Computed properties of TiIr3SiGe (P-6m2)

This crystal was modelled from CoNi3SiGe (P-6m2; itself made from Ni2Si by substitution) by replacing Co by Ti, then replacing Ni by Ir.

The geometry is from r2SCAN (VASP, 500 eV cutoff) under symmetry constraints. Single-point runs followed with RPA@r2SCAN (VASP). Values from PBEsol (VASP) and the machine-learned potential MACE-MPA-0 follow a separate relaxation.

Computing times, on virtual CPUs of a shared Intel Xeon server
Method | k-points | One run
r2SCAN (VASP) | 10×10×7 | not given
r2SCAN (GPAW) | 10×10×7 | 1.9 min on 4 CPUs
PBEsol (VASP) | 10×10×7 | not given
mBEEF (VASP) | 10×10×7 | not given
SCAN (VASP) | 10×10×7 | not given
RPA@r2SCAN (VASP) | n/a | not given
MACE-MPA-0 | n/a | under 1 s on 1 CPU
One run is the wall time to compute the 6-atom cell from scratch, at fixed geometry with those k-points, plus any analysis of its bands, orbitals and charges, which differs between methods. The RPA's time for a cell covers about twenty starts of its program, on the primitive cell and several k-meshes, which count as one run.

A machine-learned potential finds that this structure, once disturbed, distorts and gains at least 307 meV per atom. The RPA's numerical error is about 5 meV per atom in a crystal with a clear gap and 15 in one without, or at times three times that, so it doesn't resolve smaller differences. The density of states is a broadened average over interpolated bands, and can be 20% or more from the value at the Fermi level itself.

data_TiIr3SiGe
_symmetry_space_group_name_H-M 'P-6m2'
_symmetry_Int_Tables_number 187
_cell_length_a 4.259
_cell_length_b 4.259
_cell_length_c 5.49
_cell_angle_alpha 90
_cell_angle_beta 90
_cell_angle_gamma 120
loop_
_atom_site_label
_atom_site_fract_x
_atom_site_fract_y
_atom_site_fract_z
Si1 0.3333 0.6667 0.5
Ti1 0.3333 0.6667 0
Ir1 0.6667 0.3333 0.5
Ir2 0 0 0.2488
Ge1 0.6667 0.3333 0

Property | r2SCAN | PBEsol | RPA@r2SCAN | MACE-MPA-0
Formation energy (eV/atom) | −0.143 | −0.192 | −0.112 | −0.183
Volume per atom (Å³) | 14.37 | 14.18 | n/a | 14.34
Density of states at E_F (states/eV per atom) | 0.81 | 0.86 | n/a | n/a

It has no band gap in r2SCAN, and the states at the Fermi level are mainly Ir d and Ti d.

At 0 K, MACE-MPA-0 finds it unstable, with imaginary vibration at the zone centre (down to 158i cm⁻¹).